Computed properties of V2TiS5Te (P3m1)

This crystal was derived from W2MoS5Te (P3m1; itself made from WS2 by substitution) by replacing W by V, then replacing Mo by Ti.

Structure relaxed by r2SCAN+D3(BJ) in a DFT program. Relaxed separately: the hybrid HSE06+D3(BJ) and rVV10.

Computing times, on virtual CPUs of a shared AMD EPYC server
Method | k-points | One run
r2SCAN+D3(BJ) | 11×11×2 | 2 min on 1 CPU
rVV10 | 11×11×2 | 74 s on 1 CPU
r2SCAN+rVV10 | 11×11×2 | 82 s on 1 CPU
HISS | 6×6×1 | 2.3 min on 2 CPUs
HSE06+D3(BJ) | 10×10×2 | 1.8 min on 8 CPUs
PBEsol+DMFT (w2dynamics) | 12×12×2 | not given
One run is the wall time to compute the 9-atom cell from scratch, at fixed geometry with those k-points, plus any analysis of its bands, orbitals and charges, which differs between methods. DMFT's k-points and times are for primitive cells, which can have fewer atoms, and one run covers its bands and all the iterations of its loop.

r2SCAN+D3(BJ) tends to overstate a metal's moments. The formation energy's elemental references include the S8 molecule. HSE06+D3(BJ): In tests on layered crystals, this functional made a layer's own lattice about 1% too small, and put the layers about 3% too close. HSE06+D3(BJ) tends to make a metal's bands too wide and its moments too large, so a GGA is often nearer to measurement. Bulk V2TiS5Te was computed with parallel spins. At its relaxed geometry under rVV10, the lower of two antiparallel starts ends within 15 meV per magnetic atom, so the true order is left open. That test may not hold for r2SCAN+D3(BJ), which finds much larger moments.

The crystal is trigonal (P3m1). Its primitive cell in POSCAR format:
V2TiS5Te
1.0
3.2989 0 0
-1.6495 2.857 0
0 0 18.3968
S Ti Te V
5 1 1 2
Direct
0 0 0.5748
0.6667 0.3333 0.93
0.6667 0.3333 0.0873
0.3333 0.6667 0.25
0.3333 0.6667 0.4131
0.6667 0.3333 0.3316
0 0 0.7507
0 0 0.009
0.3333 0.6667 0.6474

Property | r2SCAN+D3(BJ) | HSE06+D3(BJ) | rVV10
Formation energy (eV/atom) | −1.075 | −1.095 | −0.946
Spin moment per atom (μB) | 0.22 | 0.23 | 0.18
Volume per atom (Å³) | 19.27 | 17.99 | 19.82
Bulk modulus (GPa) | n/a | n/a | 46

It has no band gap in r2SCAN+D3(BJ), and the states at the Fermi level are mainly Ti d and V d. It has none in HSE06+D3(BJ) either. Dynamical mean-field theory (PBEsol+DMFT in w2dynamics; U = 3.7 eV and J = 0.57 eV on Ti d; U = 4.9 eV and J = 0.64 eV on V d; a static U of 3 eV on S p and 2 eV on Te p) describes the paramagnet at 600 K. Such results depend on U and J, and some true Mott insulators stay metals. The paramagnet is a metal whose quasiparticles are damped, so its mass enhancement is rough. It has a mass enhancement of 1.6 and no large unscreened d moment.

At 0 K, r2SCAN+D3(BJ) finds no imaginary vibration at the zone centre.